Relaxed structures: Ga2PAs

The amount of S in Ga2PAs was varied, by putting it in place of one P atom in cells of 36 and 16 atoms. In each cell the atoms and the lattice relaxed.

S substituting for P in Ga2PAs (P3m1), 11.1% S, relaxed in PBEsol (VASP):
{"group": "R3m", "cell": {"a": 11.774, "c": 19.31}, "sites": [["As", "9b", 0.2214, 0.1107, 0.5135], ["As", "9b", 0.2215, 0.4431, 0.5143], ["As", "9b", 0.2221, 0.1111, 0.1798], ["Ga", "3a", 0, 0, 0.2244], ["Ga", "3a", 0, 0, 0.559], ["Ga", "3a", 0, 0, 0.8884], ["Ga", "9b", 0.218, 0.4361, 0.7198], ["Ga", "9b", 0.2214, 0.1107, 0.3864], ["Ga", "9b", 0.222, 0.111, 0.7198], ["Ga", "18c", 0.0001, 0.3344, 0.8914], ["P", "3a", 0, 0, 0.3468], ["P", "3a", 0, 0, 0.6812], ["P", "18c", 0.0003, 0.3323, 0.3469], ["S", "3a", 0, 0, 0.0139]]}

S substituting for P in Ga2PAs (P3m1), 25% S, relaxed in PBEsol (VASP):
16
Lattice="-3.9481 0.0006 -6.3975 3.9481 0.0006 -6.3975 -3.9481 -6.8356 0.0007" pbc="T T T"
S -3.948 -4.548 -10.386
P -1.971 -1.141 -10.392
Ga -1.896 -5.736 -9.646
Ga 0 -2.285 -9.641
As -5.926 -5.702 -7.196
As -1.97 -5.702 -7.196
As -3.948 -2.272 -7.203
As 0 -2.272 -7.178
Ga -3.948 -4.556 -6.373
Ga 0 -4.554 -6.388
Ga -1.976 -1.141 -6.352
Ga 1.976 -1.141 -6.352
P -3.948 -4.556 -4.01
P -1.977 -1.142 -3.995
Ga -2.052 -5.737 -3.248
Ga 0 -2.187 -3.248
